Cs4AuCuAs2 (C2/m)

The starting structure is a calculated one from the Open Quantum Materials Database.

We optimised the atoms and lattice with plane-wave r2SCAN in our DFT code, keeping the symmetry. We then ran the hybrid HSE06 (VASP) on the result. For comparison we relaxed it with PBEsol (our DFT code) and the machine-learned potential PET-MAD-S 1.6.

Computing times, on virtual CPUs of a shared AMD EPYC server
Method | k-points | One run
r2SCAN (our DFT code) | 4×4×4 | 73 s on 1 CPU
PBEsol (our DFT code) | 4×4×4 | 49 s on 1 CPU
r2SCAN+rVV10 (our DFT code) | 4×4×4 | 41 s on 1 CPU
HISS (our DFT code) | 2×2×2 | 71 s on 1 CPU
HSE06 (VASP) | 2×2×2 | not given
PET-MAD-S 1.6 | n/a | under 1 s on 1 CPU
One run is the wall time to compute the 8-atom cell from scratch, at fixed geometry with those k-points, plus any analysis of its bands, orbitals and charges, which differs between methods.

data_Cs4AuCuAs2
_symmetry_space_group_name_H-M 'C2/m'
_symmetry_Int_Tables_number 12
_cell_length_a 7.794
_cell_length_b 11.199
_cell_length_c 6.572
_cell_angle_alpha 90
_cell_angle_beta 90.85
_cell_angle_gamma 90
loop_
_atom_site_label
_atom_site_fract_x
_atom_site_fract_y
_atom_site_fract_z
Cu1 0 0 0
As1 0.2268 0 0.2338
Cs1 0.1557 0.3315 0.2516
Au1 0 0 0.5

At 0 K, r2SCAN finds no imaginary vibration at the zone centre.

Property | r2SCAN | HSE06 | PBEsol | PET-MAD-S 1.6
Band gap (eV) | 1.12 | 1.60 | 0.79 | n/a
Formation energy (eV/atom) | −0.530 | n/a | −0.400 | −0.522
Volume per atom (Å³) | 35.85 | n/a | 33.94 | 36.01
Bulk modulus (GPa) | n/a | n/a | 18 | 17
Harmonic-mean electron mass (m_e) | 0.423 | n/a | 0.386 | n/a
Harmonic-mean hole mass (m_e) | 1.07 | n/a | 0.86 | n/a
Shear modulus (GPa) | n/a | n/a | 6 | 7
Debye temperature from elasticity (K) | n/a | n/a | 104 | 115
Highest TO phonon at Γ (cm⁻¹) | 263 | n/a | 267 | 250

In r2SCAN the gap is indirect.